Crystal record: Ca2SnSe2S (Imm2)

Ca2SnSe2S was derived from Sr2SnS3 (C2/c) by replacing Sr by Ca, then replacing 66.7% of the S by Se in an ordered pattern.

How was it computed?
Structure relaxed by r2SCAN in our DFT code. Also run on that structure: the hybrid HSE06 (our DFT code). Relaxed separately: PBEsol (our DFT code).

Computing times, on virtual CPUs of a shared AMD EPYC server
Method | k-points | One run
r2SCAN (our DFT code) | 6×6×6 | 59 s on 1 CPU
PBEsol (our DFT code) | 6×6×6 | 47 s on 1 CPU
rSCAN (VASP) | 6×6×6 | not given
TASK (GPAW) | 6×6×6 | not given
HSE06 (our DFT code) | 4×4×4 | 81 s on 1 CPU
TPSSh (VASP) | 4×4×4 | not given
One run is the wall time to compute the 6-atom cell from scratch, at fixed geometry with those k-points, plus any analysis of its bands, orbitals and charges, which differs between methods.

The formation energy's elemental references include the S8 molecule.

Where are the atoms?
The crystal is orthorhombic (Imm2). Its primitive cell in fractional coordinates:
a, b, c = 4.167, 5.91, 7.253 Å; α, β, γ = 114.04°, 106.69°, 90°
Se 0.4989 0.9989 0.9978
Se 0.8305 0.3305 0.661
S 0.172 0.672 0.344
Ca 0.8279 0.8279 0.6557
Ca 0.1653 0.1653 0.3305
Sn 0.5055 0.5055 0.011

Ca has 2 S at 2.86 to 2.96 and 4 Se at 2.94 to 2.99 Å; Sn has 2 S at 2.95 and 4 Se at 2.96 to 3.03 Å.

What is known of its stability?
At 0 K, r2SCAN finds a vibration that is very soft or unstable, though PBEsol finds no imaginary vibration at the zone centre.

What does the calculation predict?
Property | r2SCAN | HSE06 | PBEsol
Band gap (eV) | 1.51 | 1.78 | 1.23
Formation energy (eV/atom) | −1.690 | n/a | −1.526
Volume per atom (Å³) | 25.81 | n/a | 24.97
Bulk modulus (GPa) | n/a | n/a | 55
Harmonic-mean electron mass (m_e) | 0.162 | n/a | n/a
Harmonic-mean hole mass (m_e) | 0.26 | n/a | 0.25

In r2SCAN the valence edge is mainly Se p and Sn s; the conduction edge is mainly Sn p.